Computed properties of Na2LaAgI6 (P-3m1)

This crystal was built from Cs2LaAgI6 (P-3m1) by replacing Cs by Na.

We optimised the atoms and lattice with plane-wave r2SCAN in our DFT code, keeping the symmetry. For comparison we relaxed it with the hybrid HSE06 (our DFT code) and PBEsol (our DFT code).

Computing times, on virtual CPUs of a shared AMD EPYC server
Method | k-points | One run
r2SCAN (our DFT code) | 3×3×4 | 66 s on 1 CPU
PBEsol (our DFT code) | 3×3×4 | 34 s on 1 CPU
DSH (our DFT code) | 2×2×2 | 70 s on 2 CPUs
HSE06 (our DFT code) | 2×2×2 | 33 s on 2 CPUs
One run is the wall time to compute the 10-atom cell from scratch, at fixed geometry with those k-points, plus any analysis of its bands, orbitals and charges, which differs between methods. One run of DSH (our DFT code) leaves out the run for its permittivity. Semilocal runs correct the energies, forces and stresses of HSE06 (our DFT code) for a coarse k-mesh, and a single run's time leaves them out.

An atom moved by 4.0 Å as the cell relaxed, so its bonds may not be those that it was built with. A machine-learned potential finds that this structure, once disturbed, distorts and gains at least 78 meV per atom. Spin-orbit coupling is left out of the properties listed below, though the crystal holds I. The formation energy's elemental references include the I2 molecule. The HSE06 k-mesh is coarse, which can put its gap about 0.05 eV off.

Band gap (eV): r2SCAN gives 3.23, HSE06 gives 3.81, PBEsol gives 2.68
Formation energy (eV/atom): r2SCAN gives −1.366, HSE06 gives −1.310, PBEsol gives −1.198
Volume per atom (Å³): r2SCAN gives 58.19, HSE06 gives 59.38, PBEsol gives 56.81
Harmonic-mean electron mass (m_e): HSE06 gives 0.517, PBEsol gives 0.575

In r2SCAN the gap is nearly direct; the valence edge is mainly I p and Ag d; the conduction edge is mainly La f. The hybrid DSH in our DFT code disagrees on the band gap, giving 5.65 eV. VdW-DF3-opt1 in the program Quantum ESPRESSO has no result, as it relaxes the crystal to another structure. The machine-learned potential PET-MAD-S 1.6 has no result, as it relaxes the crystal to another structure.

At 0 K, r2SCAN finds a vibration that is very soft or unstable.

data_Na2LaAgI6
_symmetry_space_group_name_H-M 'P-3m1'
_symmetry_Int_Tables_number 164
_cell_length_a 9.381
_cell_length_b 9.381
_cell_length_c 7.635
_cell_angle_alpha 90
_cell_angle_beta 90
_cell_angle_gamma 120
loop_
_atom_site_label
_atom_site_fract_x
_atom_site_fract_y
_atom_site_fract_z
Ag1 0 0 0
I1 0.3051 0.1526 0.2404
Na1 0.6667 0.3333 0.3306
La1 0 0 0.5